Relaxed structures from a DFT study of O on P's site in GaP (F-43m)

They can include metastable forms and reference structures, such as a clean host or a free molecule. Learned potentials proposed many of the starting structures, and made any amorphous part.

A periodic cell (Ga27OP26, charge +1), relaxed in r2SCAN:
54
Lattice="-8.178 0 8.178 0 8.178 8.178 -8.178 8.178 0" pbc="T T T"
Ga -2.763 5.49 2.741
Ga -0.213 2.949 2.934
P -6.806 6.853 4.015
P -4.102 4.088 4.083
P -9.569 9.518 4.118
Ga -8.143 8.169 5.442
Ga -5.436 10.866 5.448
Ga -2.764 2.754 5.489
Ga -5.452 5.452 5.452
Ga -0.02 5.49 5.487
P -9.508 6.789 6.783
P -4.086 6.811 6.811
P -12.274 9.496 6.823
P -6.807 9.532 6.815
P -9.538 12.267 6.829
P -6.8 4.018 6.853
Ga -10.861 8.153 8.148
Ga -8.148 5.447 8.16
Ga -2.729 5.454 8.179
Ga -5.449 8.169 8.174
Ga -8.171 10.894 8.177
Ga -2.725 10.866 8.157
Ga -16.154 8.259 8.263
Ga -13.716 10.703 8.262
O -14.791 9.321 9.336
P -9.578 4.115 9.499
P -12.278 6.821 9.485
P -6.81 6.807 9.535
P -9.535 9.527 9.529
P -4.088 9.532 9.532
P -12.308 12.194 9.527
P -6.804 12.256 9.529
P -9.467 15.032 9.531
Ga -13.715 8.256 10.705
Ga -5.439 5.446 10.872
Ga -8.167 8.181 10.891
Ga -2.717 8.169 10.868
Ga -10.895 10.895 10.893
Ga -5.454 10.893 10.894
Ga -8.17 13.615 10.893
P -12.307 9.523 12.194
P -9.523 12.245 12.249
P -12.237 14.966 12.232
P -9.534 6.821 12.258
P -6.802 9.527 12.261
P -14.957 12.292 12.303
Ga -10.9 8.17 13.624
Ga -8.168 10.894 13.62
Ga -10.881 13.612 13.604
Ga -13.601 16.33 13.586
P -9.469 9.522 15.032
P -12.239 12.238 14.962
P -14.94 14.997 15.003
Ga -13.605 13.582 16.329

A periodic cell (Ga27OP26, charge -1), relaxed in r2SCAN:
54
Lattice="-8.178 0 8.178 0 8.178 8.178 -8.178 8.178 0" pbc="T T T"
Ga -5.446 2.732 2.725
Ga -8.184 5.462 2.729
Ga -10.894 8.186 2.736
P -4.088 4.098 4.088
P -6.813 6.849 4.057
P -9.511 9.562 4.059
Ga -10.899 5.457 5.449
Ga -5.46 5.46 5.449
Ga -8.188 8.187 5.44
Ga -8.168 2.741 5.471
Ga -13.621 8.188 5.458
Ga -10.903 10.902 5.451
P -9.537 6.815 6.817
P -4.083 6.82 6.814
P -6.816 9.546 6.812
P -12.296 9.56 6.843
P -9.537 12.276 6.812
P -6.787 4.056 6.857
Ga -10.886 2.744 8.184
Ga -8.175 5.44 8.177
Ga -13.624 5.46 8.17
Ga -10.911 8.189 8.167
Ga -5.449 8.186 8.173
Ga -8.179 10.914 8.175
Ga -10.896 13.638 8.188
Ga -16.209 8.291 8.322
Ga -13.763 10.731 8.325
P -12.295 6.849 9.538
P -6.811 6.82 9.536
O -14.982 9.448 9.539
P -9.536 9.543 9.541
P -4.083 9.543 9.54
P -12.308 12.239 9.518
P -6.813 12.271 9.543
P -9.509 15.031 9.54
P -9.496 4.056 9.564
Ga -13.764 8.292 10.763
Ga -16.209 10.731 10.765
Ga -10.905 5.46 10.893
Ga -8.175 8.181 10.904
Ga -10.918 10.921 10.891
Ga -13.631 13.621 10.903
P -12.299 9.544 12.229
P -15.014 12.237 12.226
P -9.543 6.822 12.27
P -6.813 9.547 12.266
P -9.539 12.261 12.268
P -12.266 14.992 12.267
Ga -10.903 8.198 13.63
Ga -13.637 10.921 13.612
Ga -16.343 13.64 13.632
P -9.503 9.54 15.031
P -12.26 12.266 14.987
P -14.989 15.028 15.023

A periodic cell (Ga27OP26, atomic moments summing to 0.5 μB), relaxed in r2SCAN:
54
Lattice="-8.178 0 8.178 0 8.178 8.178 -8.178 8.178 0" pbc="T T T"
Ga -2.724 0.005 2.729
Ga -5.447 2.733 2.729
Ga -8.178 5.453 2.725
P -4.084 4.097 4.091
P -6.82 6.85 4.053
P -9.509 9.543 4.059
Ga -8.181 8.182 5.45
Ga -8.173 2.732 5.451
Ga -2.724 2.73 5.451
Ga -10.902 5.452 5.45
Ga -5.452 5.456 5.452
Ga -13.623 8.182 5.451
P -6.815 4.057 6.849
P -9.54 6.815 6.812
P -4.082 6.815 6.81
P -12.293 9.542 6.844
P -6.814 9.541 6.817
P -9.54 12.273 6.812
Ga -10.902 2.732 8.18
Ga -13.627 5.453 8.175
Ga -8.177 5.457 8.175
Ga -2.722 5.457 8.178
Ga -10.902 8.182 8.172
Ga -5.448 8.18 8.174
Ga -8.179 10.911 8.174
Ga -16.226 8.29 8.304
Ga -13.736 10.779 8.29
P -9.504 4.058 9.537
P -6.811 6.82 9.541
P -12.299 6.85 9.532
O -14.983 9.478 9.538
P -9.536 9.541 9.539
P -4.09 9.541 9.542
P -12.298 12.236 9.541
P -6.812 12.265 9.541
P -9.504 15.029 9.549
Ga -13.749 8.29 10.78
Ga -16.244 10.784 10.796
Ga -10.901 5.457 10.901
Ga -5.448 5.455 10.905
Ga -8.178 8.18 10.904
Ga -10.902 10.912 10.899
P -12.3 9.553 12.23
P -14.989 12.238 12.234
P -9.542 6.816 12.27
P -6.81 9.541 12.263
P -9.537 12.267 12.266
P -12.262 14.993 12.268
Ga -8.174 5.458 13.63
Ga -10.901 8.186 13.63
Ga -13.632 10.912 13.629
P -9.5 9.551 15.03
P -12.264 12.267 14.993
P -14.982 15.028 15.027

A periodic cell (Ga27OP26, charge +1), relaxed in r2SCAN:
54
Lattice="-8.178 0 8.178 0 8.178 8.178 -8.178 8.178 0" pbc="T T T"
Ga -0.267 3.013 2.962
P -6.832 6.881 3.999
P -4.121 4.113 4.07
P -9.588 9.55 4.105
Ga -5.474 5.474 5.437
Ga -8.163 8.199 5.429
Ga -2.789 2.776 5.477
P -6.826 4.036 6.846
P -9.523 6.811 6.767
P -4.108 6.833 6.796
P -12.286 9.509 6.8
P -6.823 9.556 6.798
P -9.554 12.286 6.81
Ga -8.166 5.473 8.149
Ga -10.873 8.175 8.13
Ga -2.747 5.473 8.159
Ga -5.467 8.192 8.159
Ga -16.171 8.269 8.234
Ga -13.729 10.706 8.245
Ga -8.187 10.916 8.163
Ga -2.744 10.89 8.152
O -14.761 9.309 9.272
P -9.592 4.139 9.492
P -12.289 6.838 9.462
P -6.831 6.834 9.521
P -9.551 9.55 9.513
P -4.108 9.554 9.518
P -12.33 12.218 9.523
P -6.821 12.279 9.513
P -9.487 15.055 9.526
Ga -13.72 8.27 10.681
Ga -10.963 5.513 10.901
Ga -5.46 5.478 10.858
Ga -8.187 8.207 10.88
Ga -2.736 8.201 10.856
Ga -10.912 10.919 10.878
Ga -5.47 10.92 10.879
Ga -8.188 13.637 10.881
P -9.555 6.842 12.242
P -12.327 9.555 12.18
P -6.817 9.551 12.243
P -9.541 12.268 12.236
P -12.249 14.989 12.216
P -14.98 12.322 12.289
Ga -10.92 8.192 13.609
Ga -5.437 8.172 13.565
Ga -13.636 10.894 13.611
Ga -8.185 10.918 13.604
Ga -10.896 13.634 13.589
Ga -8.216 5.519 13.654
P -12.252 12.256 14.946
P -9.491 9.555 15.017
P -14.949 15.014 14.982
Ga -13.62 13.599 16.311

A periodic cell (Ga27OP26, charge +1), relaxed in r2SCAN:
54
Lattice="-8.178 0 8.178 0 8.178 8.178 -8.178 8.178 0" pbc="T T T"
Ga -5.453 5.454 0.002
Ga -2.743 0.009 2.736
Ga -5.457 2.732 2.723
P -4.089 4.101 4.077
P -6.843 6.859 4.056
P -9.514 9.53 4.065
Ga -2.703 2.766 5.43
Ga -5.428 5.492 5.425
Ga -10.909 5.457 5.457
Ga -8.188 8.184 5.47
P -6.839 4.111 6.808
P -9.551 6.818 6.82
P -4.093 6.836 6.821
P -12.265 9.538 6.816
P -6.816 9.548 6.817
P -9.525 12.277 6.817
Ga -5.393 2.812 8.122
Ga -10.912 2.735 8.177
Ga -8.187 5.475 8.187
Ga -2.698 5.492 8.153
Ga -10.897 8.188 8.186
Ga -5.459 8.197 8.186
Ga -8.173 10.908 8.183
Ga -16.255 8.291 8.319
P -9.507 4.056 9.528
P -6.814 6.824 9.543
P -12.316 6.868 9.529
P -9.54 9.55 9.544
P -4.09 9.55 9.545
P -6.816 12.273 9.544
O -15.077 9.455 9.632
P -12.255 12.288 9.567
P -9.509 15.032 9.575
Ga -13.775 8.299 10.797
Ga -16.262 10.788 10.814
Ga -10.9 5.47 10.909
Ga -5.458 5.475 10.913
Ga -8.173 8.193 10.9
Ga -10.896 10.908 10.909
Ga -8.182 13.623 10.911
P -12.31 9.564 12.23
P -14.977 12.236 12.235
P -9.533 6.83 12.263
P -6.816 9.55 12.268
P -9.546 12.272 12.274
P -12.269 14.997 12.278
Ga -8.182 5.47 13.628
Ga -10.903 8.177 13.629
Ga -5.457 8.188 13.623
Ga -13.628 10.916 13.641
Ga -8.18 10.91 13.621
P -9.5 9.563 15.035
P -12.268 12.276 14.998
P -14.977 15.045 15.042

A periodic cell (Ga64OP63, charge -1), relaxed in r2SCAN:
128
Lattice="-10.904 0 10.904 0 10.904 10.904 -10.904 10.904 0" pbc="T T T"
Ga -5.45 5.453 0.003
Ga -5.445 2.724 2.724
Ga -8.18 5.459 2.725
Ga -10.912 8.188 2.731
Ga -13.616 10.903 2.734
P -9.539 9.581 4.045
P -12.228 12.278 4.048
P -4.083 4.086 4.087
P -6.817 6.822 4.088
Ga -8.191 8.204 5.426
Ga -10.912 10.904 5.436
Ga -13.607 13.614 5.428
Ga -5.451 0.003 5.455
Ga -8.18 2.724 5.457
Ga -5.453 5.45 5.452
Ga -10.903 5.453 5.455
Ga -13.63 8.179 5.452
P -6.818 4.086 6.822
P -9.538 6.819 6.814
P -4.09 6.816 6.815
P -12.268 9.542 6.815
P -6.817 9.542 6.81
P -14.995 12.275 6.815
P -9.543 12.267 6.805
P -12.266 14.99 6.807
Ga -10.903 2.731 8.203
Ga -8.193 5.429 8.2
Ga -13.627 5.451 8.179
Ga -16.355 8.179 8.177
Ga -10.906 8.177 8.177
Ga -5.454 8.178 8.181
Ga -19.077 10.904 8.192
Ga -13.635 10.908 8.175
Ga -8.182 10.907 8.171
Ga -16.382 13.614 8.203
Ga -10.904 13.629 8.172
Ga -5.453 13.632 8.177
Ga -13.63 16.354 8.178
Ga -8.182 16.357 8.174
P -12.264 6.811 9.545
P -6.819 6.809 9.545
P -14.994 9.543 9.542
P -9.54 9.541 9.541
P -4.083 9.543 9.544
P -12.267 12.268 9.542
P -6.816 12.263 9.54
P -15.001 14.99 9.542
P -9.545 14.992 9.543
P -12.267 17.726 9.541
P -9.521 4.043 9.588
P -17.762 12.276 9.581
Ga -13.609 2.733 10.906
Ga -10.907 5.425 10.902
Ga -19.078 8.186 10.897
Ga -13.632 8.177 10.903
Ga -8.183 8.172 10.908
Ga -16.372 10.905 10.897
Ga -10.905 10.903 10.903
Ga -5.446 10.906 10.907
Ga -13.637 13.63 10.904
Ga -8.177 13.63 10.902
Ga -16.378 16.332 10.918
Ga -10.905 16.364 10.904
Ga -13.604 19.106 10.917
Ga -21.664 11.018 11.048
Ga -19.224 13.461 11.054
P -17.766 14.95 12.25
P -12.223 4.044 12.287
P -14.996 6.82 12.271
P -9.543 6.801 12.266
P -12.267 9.541 12.268
P -6.816 9.541 12.265
P -17.763 9.58 12.268
O -20.438 12.17 12.265
P -15.001 12.267 12.267
P -9.542 12.268 12.267
P -4.078 12.266 12.267
P -12.266 14.992 12.265
P -6.817 14.991 12.27
P -14.995 17.724 12.262
P -9.543 17.726 12.268
P -12.227 20.486 12.263
Ga -19.222 11.019 13.487
Ga -21.661 13.461 13.484
Ga -13.61 5.43 13.616
Ga -16.384 8.204 13.618
Ga -10.9 8.171 13.626
Ga -5.453 8.176 13.631
Ga -13.636 10.905 13.627
Ga -8.179 10.903 13.629
Ga -16.378 13.636 13.626
Ga -10.906 13.631 13.632
Ga -19.083 16.333 13.632
Ga -13.635 16.358 13.626
P -17.769 12.258 14.944
P -20.466 14.949 14.948
P -12.265 6.809 14.989
P -15.001 9.543 14.991
P -9.544 9.542 14.992
P -12.268 12.263 14.994
P -6.816 12.268 14.991
P -14.996 14.989 14.989
P -9.539 14.992 14.992
P -17.723 17.715 14.991
P -12.27 17.714 14.994
P -14.995 20.444 14.994
Ga -16.384 10.916 16.33
Ga -19.087 13.637 16.334
Ga -21.795 16.334 16.335
Ga -13.629 8.178 16.353
Ga -8.178 8.177 16.356
Ga -10.902 10.906 16.363
Ga -13.631 13.632 16.356
Ga -16.358 16.355 16.353
P -12.266 9.542 17.725
P -14.995 12.268 17.718
P -9.543 12.269 17.728
P -17.722 14.991 17.715
P -12.264 14.988 17.722
P -20.449 17.724 17.719
P -14.993 17.716 17.719
P -17.72 20.445 17.719
Ga -13.607 10.916 19.106
Ga -21.796 19.107 19.108
P -14.991 14.99 20.446
P -17.717 17.714 20.442
P -12.22 12.254 20.495
P -20.448 20.484 20.486

A periodic cell (Ga64OP63, atomic moments summing to 0.5 μB), relaxed in r2SCAN:
128
Lattice="-10.904 0 10.904 0 10.904 10.904 -10.904 10.904 0" pbc="T T T"
Ga -10.906 8.181 2.727
Ga -13.625 10.905 2.729
P -9.545 9.584 4.045
P -4.086 4.087 4.087
P -6.819 6.82 4.085
P -12.231 12.268 4.052
Ga -2.709 2.724 5.435
Ga -8.182 8.2 5.429
Ga -10.908 10.905 5.446
Ga -10.903 5.455 5.455
Ga -5.453 5.453 5.451
Ga -13.63 8.178 5.452
Ga -2.727 8.18 5.452
Ga -16.353 10.905 5.455
P -6.818 4.087 6.819
P -9.537 6.817 6.813
P -4.089 6.815 6.815
P -12.266 9.542 6.813
P -6.819 9.544 6.81
P -14.994 12.273 6.815
P -9.541 12.266 6.811
P -12.265 14.991 6.812
Ga -10.904 2.729 8.185
Ga -8.181 5.435 8.195
Ga -13.63 5.452 8.178
Ga -2.725 5.453 8.179
Ga -16.356 8.178 8.177
Ga -10.905 8.176 8.175
Ga -5.452 8.18 8.178
Ga -19.079 10.904 8.183
Ga -13.634 10.905 8.174
Ga -8.181 10.906 8.178
Ga -16.374 13.627 8.196
Ga -10.903 13.629 8.177
P -12.266 6.812 9.542
P -6.817 6.812 9.542
P -14.995 9.541 9.541
P -9.542 9.539 9.54
P -4.084 9.544 9.544
P -12.269 12.265 9.539
P -6.814 12.268 9.54
P -14.997 14.991 9.544
P -9.54 14.994 9.539
P -12.263 17.724 9.545
P -9.539 4.048 9.582
P -17.757 12.267 9.578
Ga -13.623 2.728 10.904
Ga -10.905 5.445 10.903
Ga -5.47 5.435 10.906
Ga -16.353 5.455 10.904
Ga -19.081 8.181 10.902
Ga -13.633 8.176 10.904
Ga -8.18 8.177 10.905
Ga -16.361 10.905 10.9
Ga -10.905 10.904 10.903
Ga -5.452 10.906 10.906
Ga -13.631 13.629 10.905
Ga -8.178 13.631 10.904
Ga -10.903 16.356 10.905
Ga -13.607 19.105 10.908
Ga -21.678 11.019 11.034
Ga -19.194 13.505 11.018
P -12.227 4.049 12.269
P -14.995 6.818 12.271
P -9.541 6.811 12.267
P -12.268 9.539 12.266
P -6.814 9.539 12.268
P -17.763 9.584 12.262
O -20.438 12.207 12.265
P -14.997 12.266 12.267
P -9.541 12.266 12.267
P -4.086 12.267 12.267
P -17.76 14.952 12.264
P -12.269 14.994 12.268
P -6.814 14.994 12.265
P -14.991 17.722 12.262
P -9.541 17.721 12.267
P -12.223 20.488 12.271
Ga -19.209 11.02 13.501
Ga -21.697 13.508 13.52
Ga -13.613 5.436 13.628
Ga -16.379 8.201 13.626
Ga -10.903 8.177 13.628
Ga -13.63 10.906 13.627
Ga -8.177 10.904 13.63
Ga -16.363 13.633 13.629
Ga -10.904 13.631 13.63
Ga -5.452 13.629 13.628
Ga -19.082 16.349 13.63
Ga -13.633 16.359 13.629
Ga -8.18 16.356 13.628
Ga -16.353 19.079 13.63
P -17.766 12.269 14.945
P -12.266 6.812 14.991
P -14.998 9.544 14.989
P -9.54 9.539 14.994
P -12.268 12.268 14.994
P -6.814 12.265 14.994
P -20.448 14.953 14.953
P -14.995 14.991 14.991
P -9.543 14.994 14.994
P -17.721 17.716 14.991
P -12.267 17.72 14.992
P -14.991 20.445 14.992
Ga -10.902 5.436 16.339
Ga -16.378 10.907 16.334
Ga -19.084 13.633 16.349
Ga -10.902 10.906 16.356
Ga -13.633 13.63 16.358
Ga -8.18 13.629 16.356
Ga -16.357 16.356 16.355
Ga -19.082 19.079 16.358
P -12.264 9.544 17.724
P -14.993 12.264 17.719
P -9.541 12.266 17.723
P -17.72 14.991 17.717
P -12.266 14.991 17.721
P -20.45 17.722 17.721
P -14.993 17.718 17.719
P -17.72 20.445 17.721
Ga -13.608 10.907 19.104
Ga -16.354 13.63 19.079
Ga -19.083 16.359 19.078
Ga -21.805 19.104 19.104
P -14.991 14.991 20.446
P -17.719 17.719 20.445
P -12.219 12.268 20.493
P -20.441 20.487 20.488

A periodic cell (Ga64OP63, charge +1), relaxed in r2SCAN:
128
Lattice="-10.904 0 10.904 0 10.904 10.904 -10.904 10.904 0" pbc="T T T"
Ga -10.905 8.181 2.726
Ga -5.477 8.202 2.731
Ga -2.77 5.496 2.753
Ga -0.244 2.976 2.967
P -9.546 9.609 4.013
P -4.114 4.104 4.101
P -6.83 6.827 4.086
P -12.301 12.258 4.122
Ga -8.185 8.214 5.425
Ga -5.486 10.909 5.425
Ga -2.769 2.757 5.493
Ga -10.904 5.455 5.454
Ga -5.477 5.471 5.47
Ga -0.03 5.496 5.494
Ga -2.744 8.202 5.469
Ga -10.885 10.906 5.456
Ga -8.176 13.612 5.458
P -6.83 4.088 6.826
P -9.534 6.814 6.812
P -4.099 6.825 6.824
P -12.258 9.541 6.804
P -6.824 9.549 6.811
P -15.013 12.265 6.834
P -9.543 12.27 6.823
P -12.281 15.007 6.838
Ga -10.905 2.728 8.182
Ga -5.476 2.735 8.2
Ga -8.185 5.427 8.213
Ga -2.745 5.471 8.201
Ga -10.899 8.174 8.171
Ga -5.459 8.185 8.183
Ga -0.008 8.201 8.201
Ga -13.62 10.905 8.172
Ga -8.179 10.905 8.184
Ga -2.701 10.909 8.21
Ga -10.907 13.634 8.186
Ga -8.178 16.348 8.173
P -12.26 6.807 9.538
P -6.823 6.812 9.548
P -14.976 9.529 9.526
P -9.545 9.539 9.539
P -4.087 9.549 9.548
P -12.268 12.267 9.541
P -6.813 12.27 9.538
P -9.54 14.994 9.542
P -9.542 4.014 9.608
P -17.732 12.234 9.553
P -15.005 14.991 9.555
P -12.266 17.73 9.555
Ga -5.489 5.426 10.909
Ga -10.886 5.459 10.9
Ga -13.622 8.175 10.902
Ga -8.18 8.184 10.904
Ga -2.701 8.214 10.91
Ga -16.331 10.889 10.886
Ga -10.902 10.906 10.903
Ga -5.46 10.905 10.904
Ga -13.63 13.629 10.908
Ga -8.179 13.628 10.903
Ga -2.735 13.611 10.9
Ga -5.449 16.348 10.902
Ga -10.903 16.356 10.908
Ga -21.61 10.991 10.99
Ga -19.175 13.424 10.996
O -20.213 12.033 12.032
P -12.305 4.125 12.248
P -17.733 9.554 12.23
P -15.015 6.836 12.261
P -9.546 6.823 12.27
P -12.269 9.543 12.265
P -6.814 9.539 12.27
P -14.998 12.266 12.266
P -9.543 12.269 12.268
P -4.098 12.27 12.268
P -17.788 14.919 12.269
P -12.27 14.996 12.269
P -6.817 14.994 12.265
P -14.991 17.717 12.259
P -9.54 17.722 12.266
P -12.193 20.512 12.271
Ga -19.17 10.991 13.429
Ga -8.177 5.459 13.611
Ga -10.908 8.188 13.633
Ga -13.63 10.91 13.628
Ga -8.179 10.905 13.627
Ga -2.732 10.907 13.61
Ga -16.361 13.631 13.63
Ga -10.905 13.632 13.63
Ga -5.461 13.635 13.632
Ga -13.633 16.359 13.629
Ga -8.182 16.355 13.628
Ga -16.35 19.078 13.624
P -17.787 12.268 14.919
P -12.282 6.838 15.005
P -9.541 9.543 14.994
P -15.005 9.554 14.989
P -12.27 12.27 14.995
P -6.817 12.267 14.993
P -20.431 15.028 15.03
P -14.995 14.988 14.987
P -9.544 14.996 14.995
P -17.718 17.711 14.984
P -12.262 17.721 14.988
P -14.982 20.445 14.982
Ga -8.177 8.175 16.346
Ga -5.447 10.904 16.345
Ga -16.353 16.352 16.35
Ga -13.625 19.08 16.349
Ga -10.903 10.91 16.355
Ga -13.634 13.63 16.358
Ga -8.183 13.63 16.355
P -12.264 9.554 17.729
P -14.993 12.261 17.717
P -9.54 12.266 17.722
P -17.718 14.987 17.709
P -12.263 14.988 17.719
P -20.442 17.74 17.739
P -14.987 17.714 17.712
P -17.705 20.432 17.7
Ga -16.352 13.626 19.076
Ga -13.625 16.352 19.077
Ga -16.348 19.076 19.073
Ga -19.065 21.792 19.056
P -14.985 14.986 20.442
P -17.706 17.702 20.43
P -12.195 12.269 20.51
P -20.41 20.457 20.458
Ga -19.067 19.056 21.791

A periodic cell (Ga27OP26, charge +1), relaxed in r2SCAN:
54
Lattice="-8.178 0 8.178 0 8.178 8.178 -8.178 8.178 0" pbc="T T T"
Ga -2.725 5.461 2.738
P -6.826 6.848 4.05
P -4.091 4.087 4.081
P -9.511 9.529 4.061
Ga -10.902 5.456 5.45
Ga -2.725 2.744 5.451
Ga -5.434 5.459 5.451
Ga -0.01 5.463 5.454
Ga -8.175 8.178 5.46
Ga -2.721 8.166 5.452
Ga -5.448 10.906 5.46
P -6.823 4.06 6.841
P -9.541 6.814 6.812
P -4.092 6.825 6.822
P -12.292 9.529 6.845
P -6.812 9.542 6.815
P -9.532 12.265 6.819
Ga -8.178 5.461 8.174
Ga -2.722 5.46 8.164
Ga -10.892 8.178 8.178
Ga -5.46 8.187 8.186
Ga -8.171 10.899 8.182
Ga -2.734 10.908 8.173
Ga -5.449 13.617 8.176
Ga -16.241 8.284 8.286
Ga -13.713 10.814 8.262
P -9.513 4.062 9.528
P -12.303 6.848 9.525
P -6.812 6.81 9.541
O -14.989 9.505 9.534
P -9.538 9.54 9.541
P -4.085 9.541 9.539
P -6.811 12.262 9.54
P -12.29 12.236 9.551
P -9.499 15.029 9.555
Ga -13.732 8.279 10.796
Ga -16.276 10.824 10.825
Ga -5.448 5.459 10.905
Ga -8.167 8.186 10.894
Ga -2.734 8.178 10.903
Ga -10.892 10.906 10.903
Ga -5.455 10.897 10.897
Ga -8.177 13.617 10.902
P -12.299 9.554 12.231
P -14.979 12.239 12.243
P -9.53 6.824 12.259
P -6.813 9.541 12.266
P -9.542 12.269 12.269
P -12.262 14.991 12.268
Ga -5.449 8.179 13.62
Ga -8.177 10.908 13.619
P -9.501 9.554 15.029
P -12.261 12.27 14.988
P -14.973 15.027 15.032

A periodic cell (Ga27OP26, charge +1), relaxed in HSE06:
54
Lattice="-8.178 0 8.178 0 8.178 8.178 -8.178 8.178 0" pbc="T T T"
Ga -2.765 5.491 2.743
Ga -0.236 2.968 2.958
P -6.809 6.854 4.015
P -4.101 4.085 4.082
P -9.572 9.516 4.12
Ga -8.145 8.167 5.444
Ga -2.724 8.168 5.448
Ga -5.437 10.869 5.446
Ga -2.766 2.752 5.49
Ga -5.45 5.451 5.45
Ga -0.021 5.492 5.49
P -9.512 6.788 6.784
P -4.089 6.811 6.814
P -12.272 9.489 6.819
P -6.807 9.533 6.811
P -9.536 12.264 6.827
P -6.805 4.018 6.853
Ga -10.86 8.153 8.149
Ga -8.149 5.448 8.159
Ga -2.727 5.452 8.175
Ga -5.449 8.172 8.174
Ga -8.169 10.893 8.178
Ga -2.722 10.868 8.159
Ga -16.151 8.255 8.259
Ga -13.709 10.701 8.256
O -14.778 9.312 9.324
P -9.576 4.119 9.503
P -12.274 6.818 9.482
P -6.808 6.806 9.533
P -9.533 9.527 9.529
P -4.085 9.533 9.532
P -12.307 12.196 9.532
P -6.802 12.256 9.528
P -9.468 15.033 9.534
Ga -13.71 8.252 10.699
Ga -5.438 5.447 10.874
Ga -8.166 8.179 10.89
Ga -2.719 8.168 10.87
Ga -10.894 10.894 10.892
Ga -5.453 10.892 10.893
Ga -8.169 13.615 10.892
P -12.307 9.527 12.194
P -9.524 12.246 12.249
P -12.237 14.966 12.235
P -9.534 6.822 12.258
P -6.803 9.527 12.259
P -14.96 12.295 12.302
Ga -8.169 10.894 13.619
Ga -10.881 13.608 13.604
Ga -13.603 16.329 13.584
P -9.47 9.525 15.032
P -12.24 12.237 14.964
P -14.937 14.996 14.999
Ga -13.605 13.583 16.328

A periodic cell (Ga27OP26, net moment 1 μB), relaxed in HSE06:
54
Lattice="-8.178 0 8.178 0 8.178 8.178 -8.178 8.178 0" pbc="T T T"
Ga -5.452 2.727 2.723
Ga -8.181 5.454 2.729
Ga -10.899 8.181 2.731
P -4.09 4.094 4.086
P -6.818 6.852 4.052
P -9.512 9.548 4.062
Ga -5.448 5.462 5.448
Ga -8.182 8.182 5.447
Ga -8.174 2.734 5.46
Ga -2.724 2.736 5.452
Ga -10.902 5.455 5.451
Ga -13.621 8.181 5.454
P -6.801 4.059 6.846
P -9.536 6.812 6.816
P -4.087 6.823 6.816
P -12.291 9.548 6.841
P -6.812 9.543 6.81
P -9.535 12.272 6.818
Ga -10.893 2.734 8.179
Ga -8.176 5.443 8.176
Ga -13.624 5.454 8.171
Ga -2.72 5.462 8.176
Ga -10.904 8.181 8.169
Ga -5.454 8.185 8.18
Ga -8.174 10.905 8.178
Ga -16.224 8.288 8.306
Ga -13.733 10.776 8.288
P -6.812 6.812 9.54
P -12.299 6.851 9.533
O -14.982 9.471 9.539
P -9.542 9.543 9.54
P -4.083 9.543 9.54
P -12.296 12.237 9.53
P -6.812 12.271 9.54
P -9.502 15.031 9.545
P -9.508 4.06 9.551
Ga -13.751 8.287 10.776
Ga -16.247 10.781 10.799
Ga -10.906 5.462 10.905
Ga -8.172 8.185 10.899
Ga -10.909 10.913 10.9
Ga -13.628 13.622 10.903
P -12.302 9.543 12.227
P -15.001 12.239 12.236
P -9.538 6.823 12.266
P -6.812 9.543 12.27
P -9.54 12.265 12.269
P -12.266 14.991 12.264
Ga -8.178 5.462 13.633
Ga -10.902 8.184 13.629
Ga -13.63 10.913 13.62
P -9.5 9.542 15.031
P -12.262 12.265 14.99
P -14.986 15.029 15.028

A periodic cell (Ga27OP26, charge -1), relaxed in HSE06:
54
Lattice="-8.178 0 8.178 0 8.178 8.178 -8.178 8.178 0" pbc="T T T"
Ga -5.447 2.735 2.727
Ga -8.185 5.467 2.731
Ga -10.888 8.186 2.738
P -4.085 4.101 4.09
P -6.807 6.854 4.054
P -9.508 9.571 4.056
Ga -5.461 5.463 5.448
Ga -8.19 8.186 5.434
Ga -8.17 2.74 5.478
Ga -10.901 5.455 5.451
Ga -13.617 8.186 5.465
Ga -10.901 10.901 5.453
P -9.533 6.813 6.819
P -4.082 6.821 6.812
P -6.815 9.546 6.807
P -12.297 9.569 6.845
P -9.538 12.28 6.813
P -6.779 4.057 6.853
Ga -10.876 2.74 8.183
Ga -8.175 5.427 8.178
Ga -13.622 5.466 8.167
Ga -10.916 8.186 8.162
Ga -5.45 8.185 8.175
Ga -8.178 10.913 8.174
Ga -10.896 13.641 8.191
Ga -16.207 8.294 8.325
Ga -13.766 10.733 8.326
P -6.813 6.814 9.54
P -12.297 6.854 9.542
O -14.98 9.438 9.541
P -9.545 9.546 9.539
P -4.08 9.546 9.541
P -12.304 12.237 9.508
P -6.813 12.278 9.541
P -9.506 15.035 9.535
P -9.5 4.057 9.574
Ga -13.766 8.294 10.76
Ga -16.206 10.733 10.76
Ga -10.906 5.463 10.891
Ga -8.177 8.185 10.903
Ga -10.926 10.92 10.895
Ga -13.63 13.607 10.902
P -12.302 9.533 12.227
P -15.024 12.237 12.228
P -9.543 6.822 12.27
P -6.812 9.547 12.272
P -9.539 12.26 12.268
P -12.269 14.991 12.263
Ga -10.902 8.201 13.629
Ga -13.635 10.92 13.603
Ga -16.34 13.641 13.633
P -9.5 9.529 15.031
P -12.262 12.261 14.991
P -14.997 15.033 15.025
